Relaxed structures: PbCdSeTe

The amount of Au in strained PbCdSeTe was varied, by putting it in place of one Cd atom in cells of 28 and 16 atoms. In each cell the atoms and the lattice normal to the strained plane relaxed.

PbCdSeTe (R3m), under -0.5% of biaxial strain in the (0001) plane, relaxed in LDA (SIESTA):
{"group": "R3m", "cell": {"a": 4.331, "c": 20.107}, "sites": [["Cd", "3a", 0, 0, 0.7442], ["Pb", "3a", 0, 0, 0.2555], ["Se", "3a", 0, 0, 0.0094], ["Te", "3a", 0, 0, 0.4909]]}

Au substituting for Cd in PbCdSeTe (R3m), under -0.5% of biaxial strain in the (0001) plane, 14.3% Au, relaxed in PBE (VASP):
28
Lattice="-4.2588 5.0638 7.1543 2.0932 6.1887 -7.0771 -6.5689 -1.3129 -7.2314" pbc="T T T"
Pb -4.471 4.9 -8.866
Se -2.38 5.989 -7.182
Se -6.595 6.219 -6.972
Se -4.395 2.389 -6.932
Cd -4.419 -0.043 -5.516
Cd -6.545 3.704 -5.501
Cd -2.256 3.666 -5.501
Cd -8.71 7.483 -5.507
Cd -4.392 7.435 -5.445
Au 0.016 7.506 -5.385
Te -0.112 5.058 -3.971
Te -2.051 8.587 -3.921
Te -2.155 1.208 -3.718
Te -8.679 5.009 -3.733
Te -4.367 4.973 -3.708
Te -6.521 8.759 -3.738
Te -6.478 1.303 -3.602
Pb -4.358 2.444 -1.66
Pb -8.675 2.513 -1.723
Pb -0.025 2.542 -1.704
Pb -6.501 6.216 -1.672
Pb -2.182 6.169 -1.626
Pb -4.388 9.992 -1.61
Se -6.574 3.721 0.094
Se -4.271 7.403 0.138
Se -0.168 0.192 0.229
Se -2.065 3.73 0.275
Cd -4.258 5.012 1.733

Au substituting for Cd in PbCdSeTe (R3m), under -0.5% of biaxial strain in the (0001) plane, 25% Au, relaxed in PBE (VASP):
{"group": "R3m", "cell": {"a": 8.662, "c": 21.136}, "sites": [["Au", "3a", 0, 0, 0.2488], ["Cd", "9b", 0.1668, 0.3336, 0.5788], ["Pb", "3a", 0, 0, 0.7546], ["Pb", "9b", 0.0012, 0.5006, 0.7566], ["Se", "3a", 0, 0, 0.5068], ["Se", "9b", 0.0025, 0.5013, 0.5072], ["Te", "3a", 0, 0, 0.994], ["Te", "9b", 0.0091, 0.5046, 0.9893]]}

Au substituting for Cd in PbCdSeTe (R3m), under -0.5% of biaxial strain in the (0001) plane, 25% Au, relaxed in LDA (SIESTA):
{"group": "R3m", "cell": {"a": 8.662, "c": 19.774}, "sites": [["Au", "3a", 0, 0, 0.2429], ["Cd", "9b", 0.1669, 0.3338, 0.5789], ["Pb", "3a", 0, 0, 0.7521], ["Pb", "9b", 0.0006, 0.5003, 0.7575], ["Se", "3a", 0, 0, 0.5099], ["Se", "9b", 0.0044, 0.5022, 0.5093], ["Te", "3a", 0, 0, 0.9934], ["Te", "9b", 0.0111, 0.5056, 0.9882]]}
